Computed properties of Zn2SnSiAs4 (I-42m)

The starting structure is a calculated one from the Alexandria database (agm004872330).

Method
We optimised the atoms and lattice with plane-wave HSE06 in our DFT code, keeping the symmetry. For comparison we relaxed it with r2SCAN (our DFT code) and the machine-learned potential PET-OMat-S.

Computing times, on virtual CPUs of a shared AMD EPYC server
Method | k-points | One run
HSE06 (our DFT code) | 6×6×6 | 2.8 min on 6 CPUs
HSE06 (VASP) | 3×3×3 | not given
r2SCAN (our DFT code) | 6×6×6 | 87 s on 1 CPU
r2SCAN+D3(BJ) (our DFT code) | 6×6×6 | 47 s on 1 CPU
HISS (our DFT code) | 3×3×3 | 86 s on 1 CPU
PET-OMat-S | n/a | under 1 s on 1 CPU
One run is the wall time to compute the 8-atom cell from scratch, at fixed geometry with those k-points, plus any analysis of its bands, orbitals and charges, which differs between methods. Semilocal runs correct the energies, forces and stresses of HSE06 (VASP) and HISS (our DFT code) for a coarse k-mesh, and a single run's time leaves them out.

Structure
The crystal is tetragonal, I-42m (No. 121), with a = 5.710 Å, c = 11.498 Å. Its sites are Si 2b (0, 0, 1/2); Zn 4d (0, 1/2, 1/4); As 8i (0.270, 0.270, 0.1290); Sn 2a (0, 0, 0). Zn has 4 As at 2.46 Å; Si has 4 As at 2.38 Å; Sn has 4 As at 2.64 Å.

Properties
Band gap (eV): HSE06 gives 0.74, r2SCAN gives 0.38
Formation energy (eV/atom): HSE06 gives −0.260, r2SCAN gives −0.259, PET-OMat-S gives −0.176
Volume per atom (Å³): HSE06 gives 23.43, r2SCAN gives 23.23, PET-OMat-S gives 24.16
Bulk modulus (GPa): PET-OMat-S gives 59
Harmonic-mean hole mass (m_e): r2SCAN gives 0.11
Shear modulus (GPa): PET-OMat-S gives 34

In HSE06 the gap is direct; the valence edge is mainly As p; the conduction edge is mainly As s and Sn s. Local-orbital optB88-vdW in the program CP2K disagrees on the band gap, giving 0.00 eV. optPBE-vdW typically makes a semiconductor's gap 1.0 eV too narrow. OptPBE-vdW in the program VASP disagrees on the band gap, giving 0.00 eV.

Stability
At 0 K, PBEsol in our DFT code finds no imaginary vibration at the zone centre.